Relaxed structures: Ca2Ga2O5

The amount of Co in Ca2Ga2O5 was varied, by putting it in place of one Ga atom (4-fold site) in cells of 36 and 18 atoms. In each cell the atoms and the lattice relaxed.

Co substituting for Ga (4-fold site) in Ca2Ga2O5 (Ima2), 12.5% Co, spin-polarized, relaxed in HSE06:
36
Lattice="0 -5.5594 5.3603 0 -5.565 -5.3662 7.3068 2.7825 2.6831" pbc="T T T"
O 2.061 -5.184 -2.95
Ca 1.577 -2.947 -2.717
Ca 5.73 -2.947 -2.717
O 0.202 -6.933 -1.419
O 3.653 -6.252 -0.66
O 3.653 -0.675 -0.621
O 2.044 -8.697 -0.199
O 2.066 -3.176 -0.247
O 5.24 -3.176 -0.247
Ga 0.018 -2.786 -0.087
Ga 7.289 -2.786 -0.087
Ca 1.588 -5.43 -0.024
Ca 5.719 -5.43 -0.024
Co 3.653 -8.013 0.148
Ga 3.653 -2.387 0.166
O 0.192 -6.968 1.265
O 7.115 -6.968 1.265
O 0.201 -1.415 1.262
O 7.105 -1.415 1.262
O 3.653 -2.097 2.038
O 3.653 -7.651 2.071
O 2.07 -5.157 2.449
O 5.237 -5.157 2.449
O 5.246 0.381 2.416
Ga 0.052 -5.554 2.6
Ga 7.255 -5.554 2.6
Ca 1.556 -2.913 2.658
Ca 5.751 -2.913 2.658
Ga 3.653 -0.393 2.846
Ga 3.653 -5.963 2.86
O 0.22 -6.928 3.943
O 7.087 -6.928 3.943
O 7.105 -1.368 3.948
O 5.263 -3.132 5.167
Ca 1.556 -5.402 5.359
Ca 5.751 -5.402 5.359

Co substituting for Ga (4-fold site) in Ca2Ga2O5 (Ima2), 12.5% Co, spin-polarized, relaxed in PBEsol:
36
Lattice="0 -5.5541 5.3493 0 -5.5651 -5.3607 7.2658 2.7826 2.6803" pbc="T T T"
O 2.043 -5.168 -2.97
Ca 1.572 -2.947 -2.717
Ca 5.694 -2.947 -2.717
O 0.22 -6.926 -1.41
O 3.633 -6.247 -0.66
O 3.633 -0.661 -0.61
O 2.053 -3.199 -0.276
O 5.213 -3.199 -0.276
O 2.023 -8.7 -0.204
Ga 0.023 -2.787 -0.085
Ga 7.243 -2.787 -0.085
Ca 1.586 -5.439 -0.021
Ca 5.68 -5.439 -0.021
Co 3.633 -8.02 0.144
Ga 3.633 -2.392 0.155
O 0.2 -6.968 1.27
O 7.066 -6.968 1.27
O 0.22 -1.421 1.267
O 7.046 -1.421 1.267
O 3.633 -2.107 2.035
O 3.633 -7.653 2.072
O 2.059 -5.128 2.422
O 5.207 -5.128 2.422
O 5.222 0.397 2.391
Ga 0.062 -5.547 2.599
Ga 7.204 -5.547 2.599
Ca 1.549 -2.901 2.664
Ca 5.717 -2.901 2.664
Ga 3.633 -0.39 2.834
Ga 3.633 -5.955 2.852
O 0.238 -6.918 3.942
O 7.028 -6.918 3.942
O 7.046 -1.361 3.951
O 5.243 -3.135 5.157
Ca 1.547 -5.396 5.357
Ca 5.719 -5.396 5.357

Co substituting for Ga (4-fold site) in Ca2Ga2O5 (Ima2), 12.5% Co, spin-polarized, relaxed in r2SCAN:
36
Lattice="0 -5.5504 5.3497 0 -5.5587 -5.3583 7.3119 2.7793 2.6791" pbc="T T T"
O 2.058 -5.18 -2.947
Ca 1.58 -2.939 -2.722
Ca 5.732 -2.939 -2.722
O 0.203 -6.923 -1.416
O 3.656 -6.239 -0.659
O 3.656 -0.668 -0.613
O 2.035 -8.681 -0.195
O 2.065 -3.172 -0.247
O 5.246 -3.172 -0.247
Ga 0.021 -2.783 -0.088
Ga 7.291 -2.783 -0.088
Ca 1.593 -5.432 -0.03
Ca 5.719 -5.432 -0.03
Co 3.656 -8.014 0.144
Ga 3.656 -2.386 0.163
O 0.192 -6.959 1.263
O 7.119 -6.959 1.263
O 0.201 -1.414 1.26
O 7.111 -1.414 1.26
O 3.656 -2.097 2.037
O 3.656 -7.642 2.075
O 2.07 -5.146 2.446
O 5.242 -5.146 2.446
O 5.254 0.378 2.411
Ga 0.059 -5.545 2.594
Ga 7.253 -5.545 2.594
Ca 1.558 -2.898 2.649
Ca 5.754 -2.898 2.649
Ga 3.656 -0.389 2.839
Ga 3.656 -5.951 2.856
O 0.223 -6.917 3.935
O 7.089 -6.917 3.935
O 7.109 -1.364 3.942
O 5.277 -3.122 5.163
Ca 1.556 -5.399 5.345
Ca 5.756 -5.399 5.345

Co substituting for Ga (4-fold site) in Ca2Ga2O5 (Ima2), 25% Co, spin-polarized, relaxed in HSE06:
18
Lattice="0 -0.0065 -5.3646 0 -5.5495 -0.0067 -7.3236 2.7715 -2.6789" pbc="T T T"
O -7.139 1.361 -6.782
O -3.662 0.675 -5.975
O -5.255 -2.391 -5.62
O -2.068 -2.391 -5.62
Ga -7.288 -2.78 -5.452
Ca -5.753 -0.145 -5.414
Ca -1.571 -0.145 -5.414
Ga -3.662 -3.182 -5.193
O -0.218 -4.148 -4.107
O -7.105 1.401 -4.1
O -3.662 -3.447 -3.325
O -5.274 -0.36 -2.871
O -2.05 -0.36 -2.871
Ca -5.742 -2.648 -2.696
Ca -1.582 -2.648 -2.696
Co -3.662 0.326 -2.534
O -0.184 -4.182 -1.425
Ga -0.036 -2.773 -0.088

Co substituting for Ga (4-fold site) in Ca2Ga2O5 (Ima2), 25% Co, spin-polarized, relaxed in PBEsol:
18
Lattice="0 -0.0124 -5.3572 0 -5.5453 -0.0128 -7.2789 2.7665 -2.6722" pbc="T T T"
O -7.084 1.347 -6.763
O -3.639 0.664 -5.967
O -5.226 -2.372 -5.637
O -2.053 -2.372 -5.637
Ga -7.238 -2.783 -5.444
Ca -5.712 -0.144 -5.406
Ca -1.567 -0.144 -5.406
Ga -3.639 -3.181 -5.193
O -0.242 -4.146 -4.097
O -7.037 1.399 -4.084
O -3.639 -3.442 -3.319
O -5.251 -0.378 -2.873
O -2.028 -0.378 -2.873
Ca -5.699 -2.657 -2.685
Ca -1.58 -2.657 -2.685
Co -3.639 0.311 -2.536
O -0.195 -4.186 -1.419
Ga -0.041 -2.771 -0.087

Co substituting for Ga (4-fold site) in Ca2Ga2O5 (Ima2), 25% Co, spin-polarized, relaxed in r2SCAN:
18
Lattice="0 -0.0088 -5.3554 0 -5.5403 -0.0091 -7.3308 2.7657 -2.6732" pbc="T T T"
O -7.148 1.355 -6.769
O -3.665 0.668 -5.957
O -5.263 -2.389 -5.612
O -2.068 -2.389 -5.612
Ga -7.291 -2.777 -5.445
Ca -5.756 -0.14 -5.411
Ca -1.575 -0.14 -5.411
Ga -3.665 -3.176 -5.185
O -0.222 -4.143 -4.1
O -7.109 1.397 -4.091
O -3.665 -3.434 -3.317
O -5.29 -0.357 -2.861
O -2.041 -0.357 -2.861
Ca -5.744 -2.653 -2.696
Ca -1.587 -2.653 -2.696
Co -3.665 0.313 -2.534
O -0.183 -4.177 -1.423
Ga -0.04 -2.768 -0.09
